Relaxed structures: Co2Ni3Cu

In Co2Ni3Cu, a fraction x of the Cu atoms was replaced by Ag. Every composition used one cell of 12 atoms with 2 of these sites, and the atoms and the lattice relaxed.

Co2Ni3Cu (P4/mmm), spin-polarized, relaxed in r2SCAN:
{"group": "P4/mmm", "cell": {"a": 2.461, "c": 10.607}, "sites": [["Co", "2g", 0, 0, 0.1678], ["Cu", "1b", 0, 0, 0.5], ["Ni", "1c", 0.5, 0.5, 0], ["Ni", "2h", 0.5, 0.5, 0.3295]]}

Co4Ni6CuAg (I4/mmm), spin-polarized, relaxed in PBEsol:
{"group": "I4/mmm", "cell": {"a": 3.511, "c": 21.395}, "sites": [["Ag", "2a", 0, 0, 0], ["Co", "4e", 0, 0, 0.1688], ["Co", "4e", 0, 0, 0.3312], ["Cu", "2b", 0, 0, 0.5], ["Ni", "4d", 0, 0.5, 0.25], ["Ni", "8g", 0, 0.5, 0.0913]]}

Co2Ni3Ag (P4/mmm), spin-polarized, relaxed in PBEsol:
{"group": "P4/mmm", "cell": {"a": 2.54, "c": 10.672}, "sites": [["Ag", "1b", 0, 0, 0.5], ["Co", "2g", 0, 0, 0.1587], ["Ni", "1c", 0.5, 0.5, 0], ["Ni", "2h", 0.5, 0.5, 0.3087]]}
